Tetragonal Cd4SnGe3As8 from first principles

This crystal was derived from ZnGeAs2 (P-4m2) by replacing Zn by Cd, then replacing 25% of the Ge by Sn in an ordered pattern.

Structure relaxed by r2SCAN in the program VASP. Relaxed separately: PBEsol (VASP) and the machine-learned potential PET-OMAD-S.

Computing times, on virtual CPUs of a shared Intel Xeon server
Method | k-points | One run
r2SCAN (VASP) | 5×5×5 | 3.3 min on 8 CPUs
PBEsol (VASP) | 5×5×5 | 3 min on 4 CPUs
PET-OMAD-S | n/a | under 1 s on 1 CPU
One run is the wall time to compute the 16-atom cell from scratch, at fixed geometry with those k-points, plus any analysis of its bands, orbitals and charges, which differs between methods.

The density of states is a broadened average over interpolated bands, and can be 20% or more from the value at the Fermi level itself.

Property | r2SCAN | PBEsol | PET-OMAD-S
Formation energy (eV/atom) | −0.101 | −0.003 | −0.017
Volume per atom (Å³) | 26.18 | 25.93 | 25.88
Bulk modulus (GPa) | n/a | n/a | 57
Density of states within 0.4 eV of E_F (states/eV per atom) | 0.17 | 0.22 | n/a

It has no band gap in r2SCAN, and the states at the Fermi level are mainly As p.

At 0 K, PET-OMAD-S finds no imaginary vibration at the zone centre. Its r2SCAN energy of mixing from CdGeAs2 and CdSnAs2 in the P-4m2 structure is +5 meV/atom.

The crystal is tetragonal (I-4m2). Its primitive cell in POSCAR format:
Cd4SnGe3As8
1.0
0 8.2505 0
-8.2505 0 0
4.1253 4.1253 6.1539
Cd Sn Ge As
4 1 3 8
Direct
0.9981 0.9981 0
0.9981 0.5019 0
0.5019 0.9981 0
0.5019 0.5019 0
0 0 0.5
0.0007 0.4993 0.4985
0.4993 0.0007 0.5015
0.5 0.5 0.5
0.1212 0.1406 0.2576
0.1212 0.617 0.2576
0.6158 0.1338 0.2683
0.6158 0.6345 0.2683
0.617 0.1212 0.7424
0.6345 0.6158 0.7317
0.1406 0.1212 0.7424
0.1338 0.6158 0.7317